Crystal record: IrV2RuO6 (R3)

This crystal was derived from TiV2RuO6 (R3; itself made from TiVO3 by substitution) by replacing Ti by Ir.

How was it computed?
The geometry is from r2SCAN (VASP, 520 eV cutoff) under symmetry constraints. Values from PBEsol (Quantum ESPRESSO) and the machine-learned potential PET-OMat-S follow a separate relaxation.

Computing times, on virtual CPUs of a shared Intel Xeon server
Method | k-points | One run
r2SCAN (VASP) | 8×8×8 | not given
r2SCAN (GPAW) | 8×8×8 | 12 min on 8 CPUs
PBEsol (Quantum ESPRESSO) | 8×8×8 | not given
r2SCAN+rVV10 (VASP) | 8×8×8 | not given
HSE06 (VASP) | 4×4×4 | not given
PET-OMat-S | n/a | under 1 s on 1 CPU
One run is the wall time to compute the 10-atom cell from scratch, at fixed geometry with those k-points, plus any analysis of its bands, orbitals and charges, which differs between methods.

A machine-learned potential finds that this structure, once disturbed, distorts and gains at least 6 meV per atom. r2SCAN tends to overstate a metal's moments. r2SCAN often misses the gap of magnetic compounds like this one. Bulk IrV2RuO6 was computed with parallel spins. At its relaxed geometry under PBEsol, one antiparallel start ends about 65 meV per magnetic atom higher, and no other order was tried. That test may not hold for r2SCAN, which finds much larger moments.

Where are the atoms?
The crystal is trigonal (R3). Its primitive cell in extended XYZ format, in Å:
10
Lattice="2.5216 1.4558 4.6844 -2.5216 1.4558 4.6844 0 -2.9116 4.6844" pbc="T T T"
O -0.869 -1.546 8.196
O -0.904 1.526 8.196
O 1.773 0.02 8.196
O 0.89 -1.39 5.858
O -1.649 -0.076 5.858
O 0.758 1.466 5.858
Ir 0 0 2.215
V 0 0 4.822
V 0 0 11.818
Ru 0 0 9.25

What is known of its stability?
At 0 K, PET-OMat-S finds no imaginary vibration in a supercell of 80 atoms.

What does the calculation predict?
Method | Formation energy (eV/atom) | Spin moment per atom (μB) | Volume per atom (Å³) | Bulk modulus (GPa)
r2SCAN | −1.752 | 0.30 | 10.32 | n/a
PBEsol | −1.524 | 0.30 | 10.01 | n/a
PET-OMat-S | n/a | n/a | 10.70 | 208

It has no band gap in r2SCAN, and the states at the Fermi level are mainly V d.